Relaxed structures: Ni4Al

Films of Ni4Al with (001) faces were cut to different thicknesses. Each has the bulk's composition, and bare surfaces. The in-plane lattice was held at the bulk's, and all atoms relaxed.

Ni4Al (I4/m), relaxed in r2SCAN+rVV10:
{"group": "I4/m", "cell": {"a": 5.511, "c": 3.545}, "sites": [["Al", "2a", 0, 0, 0], ["Ni", "8h", 0.0975, 0.3031, 0.5]]}

The (001) surface of Ni4Al (I4/m), 3.5 Å film, relaxed in r2SCAN:
10
Lattice="5.5269 0.0014 0 -0.0024 5.528 0 0 0 14.7745" pbc="T T F"
Al 2.762 2.765 6.43
Ni 1.631 0.522 6.595
Ni 5.005 1.633 6.595
Ni 0.52 3.897 6.595
Ni 3.894 5.007 6.595
Ni 3.284 1.133 8.18
Ni 1.132 2.243 8.18
Ni 4.393 3.287 8.18
Ni 2.24 4.396 8.18
Al 0 0 8.344

The (001) surface of Ni4Al (I4/m), 3.5 Å film, relaxed in PBEsol:
10
Lattice="5.5181 0.0008 0 -0.003 5.5203 0 0 0 14.7745" pbc="T T F"
Al 2.758 2.761 6.426
Ni 1.627 0.516 6.595
Ni 5.002 1.629 6.595
Ni 0.513 3.892 6.595
Ni 3.888 5.005 6.595
Ni 3.274 1.132 8.179
Ni 1.13 2.245 8.18
Ni 4.385 3.277 8.18
Ni 2.241 4.389 8.179
Al 0 0 8.348

The (001) surface of Ni4Al (I4/m), 3.5 Å film, relaxed in r2SCAN+rVV10:
10
Lattice="5.5114 0.0019 0 -0.0019 5.5114 0 0 0 14.7745" pbc="T T F"
Al 2.755 2.757 6.421
Ni 1.626 0.519 6.594
Ni 4.992 1.628 6.594
Ni 0.517 3.886 6.594
Ni 3.884 4.994 6.594
Ni 3.274 1.131 8.18
Ni 1.129 2.238 8.18
Ni 4.38 3.276 8.18
Ni 2.236 4.382 8.18
Al 0 0 8.354

The (001) surface of Ni4Al (I4/m), 5.3 Å film, relaxed in r2SCAN:
15
Lattice="5.5269 0.0014 0 -0.0024 5.528 0 0 0 16.549" pbc="T T F"
Al 2.762 2.765 6.468
Ni 1.662 0.547 6.575
Ni 4.98 1.664 6.575
Ni 0.545 3.865 6.575
Ni 3.862 4.983 6.575
Al 0 0 8.275
Ni 3.282 1.111 8.275
Ni 1.109 2.245 8.275
Ni 4.416 3.284 8.275
Ni 2.243 4.419 8.275
Ni 1.662 0.547 9.974
Ni 4.98 1.664 9.974
Ni 0.545 3.865 9.974
Ni 3.862 4.983 9.974
Al 2.762 2.765 10.081

The (001) surface of Ni4Al (I4/m), 5.3 Å film, relaxed in PBEsol:
15
Lattice="5.5181 0.0008 0 -0.003 5.5203 0 0 0 16.549" pbc="T T F"
Al 2.758 2.761 6.467
Ni 1.658 0.54 6.575
Ni 4.978 1.66 6.575
Ni 0.537 3.861 6.575
Ni 3.857 4.982 6.575
Al 0 0 8.275
Ni 3.275 1.108 8.275
Ni 1.106 2.244 8.275
Ni 4.409 3.277 8.275
Ni 2.24 4.413 8.275
Ni 1.658 0.54 9.974
Ni 4.978 1.66 9.974
Ni 0.537 3.861 9.974
Ni 3.857 4.982 9.974
Al 2.758 2.761 10.082

The (001) surface of Ni4Al (I4/m), 5.3 Å film, relaxed in r2SCAN+rVV10:
15
Lattice="5.5114 0.0019 0 -0.0019 5.5114 0 0 0 16.549" pbc="T T F"
Al 2.755 2.757 6.461
Ni 1.658 0.543 6.576
Ni 4.968 1.66 6.576
Ni 0.541 3.854 6.576
Ni 3.852 4.97 6.576
Al 0 0 8.275
Ni 3.272 1.109 8.275
Ni 1.107 2.239 8.275
Ni 4.402 3.274 8.275
Ni 2.237 4.404 8.275
Ni 1.658 0.543 9.973
Ni 4.968 1.66 9.973
Ni 0.541 3.854 9.973
Ni 3.852 4.97 9.973
Al 2.755 2.757 10.088

The (001) surface of Ni4Al (I4/m), 7.1 Å film, relaxed in r2SCAN:
20
Lattice="5.5269 0.0014 0 -0.0024 5.528 0 0 0 18.3235" pbc="T T F"
Al 2.762 2.765 6.482
Ni 1.666 0.546 6.568
Ni 4.981 1.668 6.568
Ni 0.544 3.861 6.568
Ni 3.858 4.984 6.568
Al 0 0 8.286
Ni 3.298 1.097 8.264
Ni 1.095 2.229 8.264
Ni 4.43 3.301 8.264
Ni 2.226 4.433 8.264
Al 2.762 2.765 10.038
Ni 1.667 0.536 10.06
Ni 4.991 1.669 10.06
Ni 0.534 3.86 10.06
Ni 3.857 4.994 10.06
Al 0 0 11.842
Ni 3.308 1.098 11.756
Ni 1.096 2.219 11.756
Ni 4.428 3.311 11.756
Ni 2.216 4.431 11.756

The (001) surface of Ni4Al (I4/m), 7.1 Å film, relaxed in PBEsol:
20
Lattice="5.5181 0.0008 0 -0.003 5.5203 0 0 0 18.3235" pbc="T T F"
Al 2.758 2.761 6.482
Ni 1.661 0.54 6.571
Ni 4.978 1.663 6.571
Ni 0.537 3.858 6.571
Ni 3.854 4.981 6.571
Al 0 0 8.29
Ni 3.292 1.094 8.265
Ni 1.092 2.227 8.265
Ni 4.423 3.294 8.265
Ni 2.224 4.427 8.265
Al 2.758 2.761 10.033
Ni 1.665 0.534 10.059
Ni 4.984 1.667 10.059
Ni 0.531 3.854 10.059
Ni 3.85 4.988 10.059
Al 0 0 11.842
Ni 3.298 1.099 11.753
Ni 1.097 2.221 11.753
Ni 4.418 3.3 11.753
Ni 2.217 4.422 11.753

The (001) surface of Ni4Al (I4/m), 7.1 Å film, relaxed in r2SCAN+rVV10:
20
Lattice="5.5114 0.0019 0 -0.0019 5.5114 0 0 0 18.3235" pbc="T T F"
Al 2.755 2.757 6.475
Ni 1.661 0.543 6.57
Ni 4.969 1.663 6.57
Ni 0.541 3.85 6.57
Ni 3.848 4.971 6.57
Al 0 0 8.288
Ni 3.288 1.094 8.266
Ni 1.093 2.223 8.266
Ni 4.417 3.29 8.266
Ni 2.221 4.419 8.266
Al 2.755 2.757 10.036
Ni 1.662 0.534 10.058
Ni 4.978 1.664 10.058
Ni 0.532 3.849 10.058
Ni 3.847 4.98 10.058
Al 0 0 11.849
Ni 3.298 1.095 11.754
Ni 1.093 2.214 11.754
Ni 4.416 3.299 11.754
Ni 2.212 4.418 11.754
